Relaxed structures: Ta2W2MoS10

Sheets with different numbers of layers were taken from layered Ta2W2MoS10, stacked as in the bulk. Each sheet stands free in vacuum, and its atoms and in-plane lattice relaxed.

Ta2W2MoS10 (Cm), relaxed in rVV10:
{"group": "Cm", "cell": {"a": 27.504, "b": 3.277, "c": 6.418, "beta": 99.27}, "sites": [["Mo", "2a", 0.4022, 0, 0.806], ["S", "2a", 0.0151, 0.5, 0.2871], ["S", "2a", 0.0492, 0.5, 0.8454], ["S", "2a", 0.1124, 0, 0.4869], ["S", "2a", 0.1473, 0, 0.0364], ["S", "2a", 0.2169, 0.5, 0.6894], ["S", "2a", 0.2507, 0.5, 0.251], ["S", "2a", 0.3188, 0, 0.8996], ["S", "2a", 0.3534, 0, 0.4492], ["S", "2a", 0.4174, 0.5, 0.0922], ["S", "2a", 0.4516, 0.5, 0.6494], ["Ta", "2a", 0.1955, 0, 0.3931], ["Ta", "2a", 0.3031, 0.5, 0.6083], ["W", "2a", 0.0982, 0.5, 0.1984], ["W", "2a", 0.4995, 0.5, 0.0007]]}

A sheet of Ta2W2MoS10 (Cm), 1 layer, relaxed in r2SCAN+D3(BJ):
15
Lattice="14.1117 -0.0013 0 -0.3707 3.2147 0 0 0 16.1894" pbc="T T F"
S 1.814 0.209 6.546
S 4.368 2.132 6.523
S 10.135 2.797 6.513
S 7.402 0.854 6.574
S 13.03 1.503 6.55
W 0.01 0.001 8.095
Ta 5.466 0.63 8.095
W 11.189 1.29 8.095
Mo 2.53 1.92 8.095
Ta 8.322 2.588 8.095
S 1.814 0.209 9.644
S 7.402 0.854 9.616
S 13.03 1.503 9.64
S 4.368 2.132 9.667
S 10.135 2.797 9.677

A sheet of Ta2W2MoS10 (Cm), 1 layer, relaxed in rVV10:
15
Lattice="14.2872 -0.0009 0 -0.3752 3.2538 0 0 0 16.1894" pbc="T T F"
S 1.839 0.212 6.522
S 13.192 1.521 6.527
S 4.425 2.159 6.5
S 10.256 2.831 6.491
S 7.497 0.865 6.55
W 0.011 0.001 8.095
Ta 5.538 0.639 8.095
W 11.327 1.306 8.095
Mo 2.563 1.944 8.095
Ta 8.414 2.619 8.095
S 7.497 0.865 9.64
S 1.839 0.212 9.668
S 13.192 1.521 9.663
S 4.425 2.159 9.689
S 10.256 2.831 9.699

A sheet of Ta2W2MoS10 (Cm), 2 layers, relaxed in r2SCAN+D3(BJ):
30
Lattice="14.1086 -0.0008 0 -0.3705 3.2129 0 0 0 22.3196" pbc="T T F"
S 4.369 2.132 6.534
S 10.134 2.796 6.521
S 1.819 0.21 6.561
S 7.402 0.854 6.578
S 13.031 1.503 6.562
W 0.012 0.001 8.108
Ta 5.47 0.631 8.107
W 11.189 1.29 8.104
Mo 2.534 1.92 8.111
Ta 8.313 2.586 8.101
S 7.408 0.854 9.625
S 13.026 1.502 9.646
S 1.818 0.21 9.654
S 4.375 2.132 9.678
S 10.129 2.796 9.677
S 2.511 1.917 12.645
S 8.262 2.581 12.639
S 5.542 0.639 12.698
S 11.16 1.287 12.674
S 13.69 3.207 12.666
Ta 3.605 0.416 14.214
W 9.321 1.075 14.215
Mo 0.669 1.705 14.209
Ta 6.452 2.372 14.218
W 11.884 2.998 14.211
S 5.538 0.639 15.744
S 11.164 1.288 15.757
S 2.503 1.917 15.788
S 8.268 2.581 15.8
S 13.691 3.207 15.759

A sheet of Ta2W2MoS10 (Cm), 2 layers, relaxed in rVV10:
30
Lattice="14.2955 -0.0005 0 -0.3754 3.2549 0 0 0 22.3196" pbc="T T F"
S 1.842 0.212 6.525
S 7.501 0.865 6.538
S 13.201 1.522 6.527
S 4.426 2.16 6.498
S 10.261 2.832 6.49
W 0.011 0.001 8.096
Ta 5.546 0.64 8.091
W 11.334 1.307 8.093
Mo 2.566 1.945 8.097
Ta 8.403 2.618 8.087
S 7.507 0.866 9.637
S 1.842 0.212 9.664
S 13.195 1.522 9.658
S 4.434 2.16 9.686
S 10.254 2.832 9.684
S 2.553 1.943 12.637
S 8.366 2.614 12.633
S 5.622 0.648 12.687
S 11.31 1.304 12.663
S 13.878 3.25 12.655
Ta 3.663 0.422 14.229
W 9.446 1.089 14.227
Mo 0.683 1.728 14.221
Ta 6.524 2.401 14.234
W 12.047 3.038 14.222
S 5.617 0.648 15.785
S 11.316 1.305 15.791
S 2.542 1.942 15.824
S 8.376 2.615 15.832
S 13.878 3.25 15.793
